Computed properties of Ag2CuBr3 (P-3m1)

The starting structure is that of AgBr (Fm-3m), with 1/3 of the Ag replaced by Cu in one ordered arrangement.

We optimised the atoms and lattice with plane-wave PBEsol in GPAW, keeping the symmetry. We then ran the hybrid HSE06 (VASP) and r2SCAN+D3(BJ) (GPAW) on the result. For comparison we relaxed it with the machine-learned potential PET-MAD-S 1.6.

Computing times, on virtual CPUs of a shared server
Method | k-points | One run
PBEsol (GPAW) | 8×8×3 | 60 s on 2 CPUs
r2SCAN+D3(BJ) (GPAW) | 8×8×3 | 2.7 min on 2 CPUs
HSE06 (VASP) | 5×5×2 | not given
PET-MAD-S 1.6 | n/a | under 1 s on 1 CPU
One run is the wall time to compute the 6-atom cell from scratch, at fixed geometry with those k-points, plus any analysis of its bands, orbitals and charges, which differs between methods.

A machine-learned potential finds that this structure, once disturbed, distorts and gains at least 58 meV per atom. The formation energy's elemental references include the Br2 molecule.

Trigonal, P-3m1 (No. 164), with a = 3.874 Å, c = 9.855 Å
Cu 1b (0, 0, 1/2)
Br 2d (1/3, 2/3, 0.354), 1a (0, 0, 0)
Ag 2d (2/3, 1/3, 0.175)

Cu has 6 Br at 2.66 Å; Ag has 6 Br at 2.83 to 2.85 Å.

Property | Method and value
Band gap (eV) | PBEsol gives 0.04, HSE06 gives 1.75, r2SCAN+D3(BJ) gives 0.66
Formation energy (eV/atom) | PBEsol gives −0.309, PET-MAD-S 1.6 gives −0.446
Volume per atom (Å³) | PBEsol gives 21.35, PET-MAD-S 1.6 gives 22.37
Harmonic-mean electron mass (m_e) | r2SCAN+D3(BJ) gives 0.210
Highest TO phonon at Γ (cm⁻¹) | PBEsol gives 146, PET-MAD-S 1.6 gives 148

G0W0@LDA in the program ABINIT has no result, as it failed a test of convergence.

At 0 K, PBEsol finds it unstable against strain, though local-orbital PBE+D3(BJ) in the program SIESTA finds no imaginary vibration at the zone centre.